Relaxed structures: Sn3Pb3Si2

A uniaxial stress strained Sn3Pb3Si2 along [1-100]. Positive strain is tensile. The atoms and the rest of the lattice relaxed, so that the only stress is the imposed one.

Sn3Pb3Si2 (P3m1), -1% uniaxial strain along [1-100], relaxed in PBE (VASP):
{"group": "Cm", "cell": {"a": 7.871, "b": 4.607, "c": 15.232, "beta": 90.03}, "sites": [["Pb", "2a", 0.3352, 0, 0.3379], ["Pb", "2a", 0.3354, 0, 0.1364], ["Pb", "2a", 0.4992, 0.5, 0.9033], ["Si", "2a", 0.0006, 0, 0.0818], ["Si", "2a", 0.1644, 0.5, 0.8473], ["Sn", "2a", 0.0002, 0, 0.6034], ["Sn", "2a", 0.1652, 0.5, 0.673], ["Sn", "2a", 0.4997, 0.5, 0.4169]]}

Sn3Pb3Si2 (P3m1), +1% uniaxial strain along [1-100], relaxed in PBE (VASP):
{"group": "Cm", "cell": {"a": 8.03, "b": 4.575, "c": 15.191, "beta": 90.0}, "sites": [["Pb", "2a", 0.1685, 0.5, 0.1362], ["Pb", "2a", 0.1688, 0.5, 0.3384], ["Pb", "2a", 0.4992, 0.5, 0.9031], ["Si", "2a", 0.0006, 0, 0.0822], ["Si", "2a", 0.3313, 0, 0.8475], ["Sn", "2a", 0, 0, 0.6036], ["Sn", "2a", 0.0001, 0, 0.4164], ["Sn", "2a", 0.3316, 0, 0.6725]]}

Sn3Pb3Si2 (P3m1), +2% uniaxial strain along [1-100], relaxed in PBE (VASP):
{"group": "Cm", "cell": {"a": 8.11, "b": 4.554, "c": 15.174, "beta": 90.03}, "sites": [["Pb", "2a", 0.1705, 0.5, 0.1361], ["Pb", "2a", 0.171, 0.5, 0.3387], ["Pb", "2a", 0.4983, 0.5, 0.903], ["Si", "2a", 0.0012, 0, 0.0823], ["Si", "2a", 0.329, 0, 0.8476], ["Sn", "2a", 0.0004, 0, 0.6037], ["Sn", "2a", 0.33, 0, 0.6723], ["Sn", "2a", 0.4996, 0.5, 0.4163]]}

Sn3Pb3Si2 (P3m1), +2% uniaxial strain along [1-100], other dimensions held, relaxed in PBE (VASP):
{"group": "Cm", "cell": {"a": 8.11, "b": 4.59, "c": 15.211, "beta": 90.0}, "sites": [["Pb", "2a", 0.1693, 0.5, 0.8639], ["Pb", "2a", 0.1701, 0.5, 0.661], ["Pb", "2a", 0.4988, 0.5, 0.0971], ["Si", "2a", 0.0008, 0, 0.9177], ["Si", "2a", 0.3302, 0, 0.1525], ["Sn", "2a", 0.0002, 0, 0.3962], ["Sn", "2a", 0.3308, 0, 0.3278], ["Sn", "2a", 0.4998, 0.5, 0.5838]]}
